Relaxed structures: MgYNi2Si2

Films of MgYNi2Si2 with (11-20) faces were cut to different thicknesses. Each has the bulk's composition, and bare surfaces. Indices refer to the conventional cell of the ordered crystal (P-3m1). The in-plane lattice was held at the bulk's, and all atoms relaxed.

MgYNi2Si2 (P-3m1), relaxed in r2SCAN:
{"group": "P-3m1", "cell": {"a": 4.037, "c": 6.628}, "sites": [["Mg", "1b", 0, 0, 0.5], ["Ni", "2d", "1/3", "2/3", 0.326], ["Si", "2d", "1/3", "2/3", 0.711], ["Y", "1a", 0, 0, 0]]}

MgYNi2Si2 (P-3m1), relaxed in PBEsol:
{"group": "P-3m1", "cell": {"a": 4.027, "c": 6.547}, "sites": [["Mg", "1b", 0, 0, 0.5], ["Ni", "2d", "1/3", "2/3", 0.3233], ["Si", "2d", "1/3", "2/3", 0.7136], ["Y", "1a", 0, 0, 0]]}

The (11-20) surface of MgYNi2Si2 (P-3m1), 4.0 Å film, relaxed in r2SCAN:
12
Lattice="6.6272 0 0 0 6.9939 0 0 0 15.0143" pbc="T T F"
Mg 3.314 3.497 6.046
Si 1.917 1.2 6.483
Si 4.71 5.794 6.483
Ni 4.146 0.988 6.744
Ni 2.481 6.006 6.744
Y 0 3.497 6.762
Y 0 0 8.252
Ni 2.481 2.509 8.27
Ni 4.146 4.485 8.27
Si 4.71 2.297 8.532
Si 1.917 4.697 8.532
Mg 3.314 0 8.969

The (11-20) surface of MgYNi2Si2 (P-3m1), 4.0 Å film, relaxed in PBEsol:
12
Lattice="6.5471 0 0 0 6.9744 0 0 0 15.0143" pbc="T T F"
Mg 3.274 3.487 6.017
Si 1.877 1.19 6.468
Si 4.67 5.785 6.468
Ni 4.106 0.991 6.755
Y 0 3.487 6.769
Ni 2.441 5.984 6.755
Y 0 0 8.245
Ni 2.441 2.496 8.259
Ni 4.106 4.478 8.259
Si 4.67 2.298 8.546
Si 1.877 4.677 8.546
Mg 3.274 0 8.997

The (11-20) surface of MgYNi2Si2 (P-3m1), 6.0 Å film, relaxed in r2SCAN:
18
Lattice="6.6272 0 0 0 6.9939 0 0 0 17.0287" pbc="T T F"
Mg 3.314 3.497 6.207
Si 1.927 1.157 6.481
Si 4.701 5.837 6.481
Ni 4.205 1.069 6.584
Ni 2.423 5.925 6.584
Y 0 3.497 6.749
Y 0 0 8.514
Mg 3.314 0 8.514
Si 4.659 2.315 8.514
Ni 2.263 2.377 8.514
Ni 4.364 4.617 8.514
Si 1.968 4.679 8.514
Y 0 3.497 10.279
Ni 4.205 1.069 10.444
Ni 2.423 5.925 10.444
Si 1.927 1.157 10.548
Si 4.701 5.837 10.548
Mg 3.314 3.497 10.822

The (11-20) surface of MgYNi2Si2 (P-3m1), 6.0 Å film, relaxed in PBEsol:
18
Lattice="6.5471 0 0 0 6.9744 0 0 0 17.0287" pbc="T T F"
Mg 3.274 3.487 6.179
Si 1.886 1.152 6.491
Si 4.661 5.822 6.491
Ni 4.171 1.072 6.58
Ni 2.376 5.902 6.58
Y 0 3.487 6.766
Y 0 0 8.514
Mg 3.274 0 8.514
Si 4.61 2.305 8.514
Ni 2.23 2.376 8.514
Ni 4.317 4.598 8.514
Si 1.937 4.669 8.514
Y 0 3.487 10.262
Ni 4.171 1.072 10.449
Ni 2.376 5.902 10.449
Si 1.886 1.152 10.538
Si 4.661 5.822 10.538
Mg 3.274 3.487 10.85

The (11-20) surface of MgYNi2Si2 (P-3m1), 8.1 Å film, relaxed in r2SCAN:
24
Lattice="6.6272 0 0 0 6.9939 0 0 0 19.043" pbc="T T F"
Mg 3.314 3.497 6.215
Si 1.908 1.158 6.477
Si 4.72 5.836 6.477
Ni 4.171 1.05 6.609
Ni 2.456 5.944 6.609
Y 0 3.497 6.656
Si 4.68 2.323 8.422
Si 1.948 4.671 8.422
Ni 2.162 2.323 8.514
Ni 4.465 4.671 8.514
Y 0 0 8.578
Mg 3.314 0 8.625
Mg 3.314 3.497 10.418
Ni 4.465 1.174 10.529
Y 0 3.497 10.465
Ni 2.162 5.82 10.529
Si 1.948 1.174 10.621
Si 4.68 5.82 10.621
Y 0 0 12.387
Ni 2.456 2.447 12.434
Ni 4.171 4.547 12.434
Si 4.72 2.339 12.566
Si 1.908 4.655 12.566
Mg 3.314 0 12.828

The (11-20) surface of MgYNi2Si2 (P-3m1), 8.1 Å film, relaxed in PBEsol:
24
Lattice="6.5471 0 0 0 6.9744 0 0 0 19.043" pbc="T T F"
Mg 3.274 3.487 6.197
Si 1.865 1.148 6.489
Si 4.682 5.827 6.489
Ni 4.135 1.053 6.604
Ni 2.412 5.921 6.604
Y 0 3.487 6.676
Si 4.63 2.317 8.429
Si 1.917 4.657 8.429
Ni 2.111 2.315 8.515
Ni 4.436 4.659 8.515
Y 0 0 8.59
Mg 3.274 0 8.624
Mg 3.274 3.487 10.419
Ni 4.436 1.172 10.528
Y 0 3.487 10.453
Ni 2.111 5.802 10.528
Si 1.917 1.17 10.615
Si 4.63 5.805 10.615
Y 0 0 12.367
Ni 2.412 2.434 12.439
Ni 4.135 4.541 12.439
Si 4.682 2.34 12.554
Si 1.865 4.635 12.554
Mg 3.274 0 12.846
